HfZrTiSnO8 (C222)

HfZrTiSnO8 was derived from HfTi3O8 (C222; itself made from TiO2 by substitution) by replacing 33.3% of the Ti by Zr in an ordered pattern, then making a 2 + 2 superlattice of Ti and Sn (001) planes (on the ordered crystal's own axes).

We optimised the atoms and lattice with plane-wave PBEsol in VASP, keeping the symmetry. We then ran the hybrid HSEsol (VASP) on the result. For comparison we relaxed it with the machine-learned potential SevenNet-l3i5+D3(BJ).

Computing times, on virtual CPUs of a shared server
Method | k-points | One run
PBEsol (VASP) | 4×4×2 | 3.4 min on 8 CPUs
HSEsol (VASP) | 2×2×1 | 9.8 min on 4 CPUs
SevenNet-l3i5+D3(BJ) | n/a | 3 s on 1 CPU
One run is the wall time to compute the 24-atom cell from scratch, at fixed geometry with those k-points, plus any analysis of its bands, orbitals and charges, which differs between methods.

Orthorhombic, C222 (No. 21), with a = 5.535 Å, b = 10.419 Å, c = 11.094 Å
O 8l (0.251, 0.0507, 0.3707), 8l (0.250, 0.5575, 0.1224), 4g (0, 0.2099, 0), 4h (0, 0.2046, 1/2), 8l (0.007, 0.7055, 0.2414)
Zr 2a (0, 0, 0), 2d (0, 0, 1/2)
Sn 4k (1/4, 1/4, 0.3697)
Ti 4k (1/4, 3/4, 0.1202)
Hf 4j (0, 1/2, 0.2437)

Hf has 6 O at 2.02 to 2.14 Å; Zr has 6 O at 2.03 to 2.19 Å; Ti has 6 O at 1.96 to 2.01 Å.

At 0 K, SevenNet-l3i5+D3(BJ) finds no imaginary vibration at the zone centre.

Property | Method and value
Band gap (eV) | PBEsol gives 3.06, HSEsol gives 4.64
Formation energy (eV/atom) | PBEsol gives −2.982, SevenNet-l3i5+D3(BJ) gives −2.884
Volume per atom (Å³) | PBEsol gives 13.33, SevenNet-l3i5+D3(BJ) gives 13.56
Bulk modulus (GPa) | SevenNet-l3i5+D3(BJ) gives 175
Harmonic-mean electron mass (m_e) | PBEsol gives 1.963

In PBEsol the gap is direct in this ordered cell; the valence edge is mainly O p; the conduction edge is mainly Ti d.

A sample of this composition has been made, with a cell that fits Pbcn (Aamlid et al., 2023).